Relaxed structures: Ba3CaMg

Films of Ba3CaMg were cut with (001) or (010) faces. Each has the bulk's composition, and bare surfaces. Indices refer to the conventional cell of the ordered crystal (Cmcm). On the tetragonal axes of the simpler crystal in which Mg and Ca aren't told apart, (001) is of the type {110} and (010) is of the type {001}. The in-plane lattice was held at the bulk's, and all atoms relaxed.

The (010) surface of Ba3CaMg (Cmcm), 12.1 Å film, relaxed in r2SCAN:
10
Lattice="6.4144 0 0 0 6.4453 0 0 0 22.0453" pbc="T T F"
Ba 1.604 0 6.457
Ba 4.811 3.223 6.463
Mg 1.604 3.223 8.75
Ca 4.811 0 8.761
Ba 1.604 0 11.026
Ba 4.811 3.223 11.019
Mg 4.811 0 13.295
Ca 1.604 3.223 13.284
Ba 1.604 0 15.582
Ba 4.811 3.223 15.588

The (010) surface of Ba3CaMg (Cmcm), 12.1 Å film, relaxed in PBEsol:
10
Lattice="6.2318 0 0 0 6.2542 0 0 0 22.0453" pbc="T T F"
Ba 1.558 0 6.532
Ba 4.674 3.127 6.538
Ca 4.674 0 8.818
Mg 1.558 3.127 8.814
Ba 1.558 0 11.025
Ba 4.674 3.127 11.021
Mg 4.674 0 13.231
Ca 1.558 3.127 13.227
Ba 1.558 0 15.507
Ba 4.674 3.127 15.513

The (010) surface of Ba3CaMg (Cmcm), 12.1 Å film, relaxed in r2SCAN+SOC:
10
Lattice="6.4136 0 0 0 6.4441 0 0 0 22.0453" pbc="T T F"
Ba 1.603 0 6.459
Ba 4.81 3.222 6.464
Mg 1.603 3.222 8.749
Ca 4.81 0 8.759
Ba 1.603 0 11.026
Ba 4.81 3.222 11.02
Mg 4.81 0 13.297
Ca 1.603 3.222 13.286
Ba 1.603 0 15.581
Ba 4.81 3.222 15.587
